Ti2Sn3S6Se4 (P3m1)

The starting structure is that of SnS2 (P-3m1), with 2/5 of the Sn replaced by Ti and 2/5 of the S replaced by Se in one ordered arrangement.

Structure relaxed by r2SCAN+D3(BJ) in the program VASP. Also run on that structure: the hybrid HSE06+D3(BJ) (VASP).

Computing times, on virtual CPUs of a shared Intel Xeon server
Method | k-points | One run
r2SCAN+D3(BJ) (VASP) | 8×8×1 | not given
r2SCAN+D3(BJ) (GPAW) | 8×8×1 | 35 min on 8 CPUs
GLLB-SC (GPAW) | 8×8×1 | 3.5 min on 2 CPUs
HSE06+D3(BJ) (VASP) | 4×4×1 | not given
One run is the wall time to compute the 15-atom cell from scratch, at fixed geometry with those k-points, plus any analysis of its bands, orbitals and charges, which differs between methods.

The formation energy's elemental references include the S8 molecule.

data_Ti2Sn3S6Se4
_symmetry_space_group_name_H-M 'P3m1'
_symmetry_Int_Tables_number 156
_cell_length_a 3.63
_cell_length_b 3.63
_cell_length_c 29.893
_cell_angle_alpha 90
_cell_angle_beta 90
_cell_angle_gamma 120
loop_
_atom_site_label
_atom_site_fract_x
_atom_site_fract_y
_atom_site_fract_z
S1 0.3333 0.6667 0.254
S2 0.6667 0.3333 0.3514
S3 0.6667 0.3333 0.5454
S4 0.3333 0.6667 0.6438
S5 0.6667 0.3333 0.7448
S6 0.6667 0.3333 0.9528
Ti1 0 0 0.2119
Ti2 0 0 0.3936
Se1 0.3333 0.6667 0.057
Se2 0.6667 0.3333 0.1607
Se3 0.3333 0.6667 0.4447
Se4 0.3333 0.6667 0.8488
Sn1 0 0 0.0024
Sn2 0 0 0.5947
Sn3 0 0 0.7942

Band gap (eV): r2SCAN+D3(BJ) gives 0.36, HSE06+D3(BJ) gives 0.82
Formation energy (eV/atom): r2SCAN+D3(BJ) gives −0.867
Volume per atom (Å³): r2SCAN+D3(BJ) gives 22.74
Harmonic-mean electron mass (m_e): r2SCAN+D3(BJ) gives 0.989

In r2SCAN+D3(BJ) the gap is indirect; the valence edge is mainly Se p and S p; the conduction edge is mainly Ti d. VdW-DF2 in the program VASP disagrees on the volume per atom, giving 25.55 Å³. Local-orbital LDA in the program GPAW disagrees on the band gap, giving 0.04 eV.

At 0 K, the machine-learned potential PET-OMat-S+D3(BJ) finds it unstable, with imaginary vibration in a supercell of 60 atoms (down to 45i cm⁻¹).